Computed properties of PtAg2Cu3 (R3m)

The starting structure is that of Ag (R-3m), with 1/2 of the Ag replaced by Cu and 1/6 of the Ag replaced by Pt in one ordered arrangement.

Method
r2SCAN: meta-GGA DFT (our DFT code), gave the structure
PBEsol: plane-wave DFT (our DFT code), relaxed for itself
PET-OMat-S: machine-learned potential, relaxed for itself
HISS: hybrid DFT (our DFT code), at the r2SCAN geometry

Computing times, on virtual CPUs of a shared Intel Xeon server
Method | k-points | One run
r2SCAN (our DFT code) | 16×16×16 | 2.4 min on 6 CPUs
r2SCAN (VASP) | 16×16×16 | not given
PBEsol (our DFT code) | 16×16×16 | 3.4 min on 2 CPUs
HSE06 (our DFT code) | 15×15×15 | 4.1 min on 16 CPUs
HISS (our DFT code) | 15×15×15 | 4.8 min on 16 CPUs
PET-OMat-S | n/a | under 1 s on 1 CPU
One run is the wall time to compute the 6-atom cell from scratch, at fixed geometry with those k-points, plus any analysis of its bands, orbitals and charges, which differs between methods.

HISS tends to make a metal's bands too wide and its moments too large, so a GGA is often nearer to measurement. HISS is a doubly range-separated hybrid on PBE, with exact exchange only at middle range. The density of states is a broadened average over interpolated bands, and can be 20% or more from the value at the Fermi level itself.

Structure
The crystal is trigonal (R3m). Its primitive cell in extended XYZ format, in Å:
6
Lattice="1.3692 2.3715 0 -1.3692 2.3715 0 0 -1.581 13.1182" pbc="T T T"
Cu 0 3.162 12.982
Cu 0 1.581 11.06
Cu 0 1.581 6.626
Ag 0 3.162 8.834
Ag 0 0 4.433
Pt 0 1.581 1.979

Properties
Property | r2SCAN | PBEsol | PET-OMat-S | HISS
Formation energy (eV/atom) | 0.050 | 0.051 | 0.041 | n/a
Volume per atom (Å³) | 14.20 | 13.89 | 14.57 | n/a
Bulk modulus (GPa) | n/a | 164 | 133 | n/a
Density of states at E_F (states/eV per atom) | 0.32 | 0.33 | n/a | 0.25
Shear modulus (GPa) | n/a | 57 | 44 | n/a
Debye temperature from elasticity (K) | n/a | 304 | 270 | n/a
Highest phonon at Γ (cm⁻¹) | n/a | 248 | 232 | n/a

It has no band gap in r2SCAN. It has none in HSE06 or HISS either.

Stability
At 0 K, PBEsol finds no imaginary vibration at the zone centre. In r2SCAN it is unstable against its elements.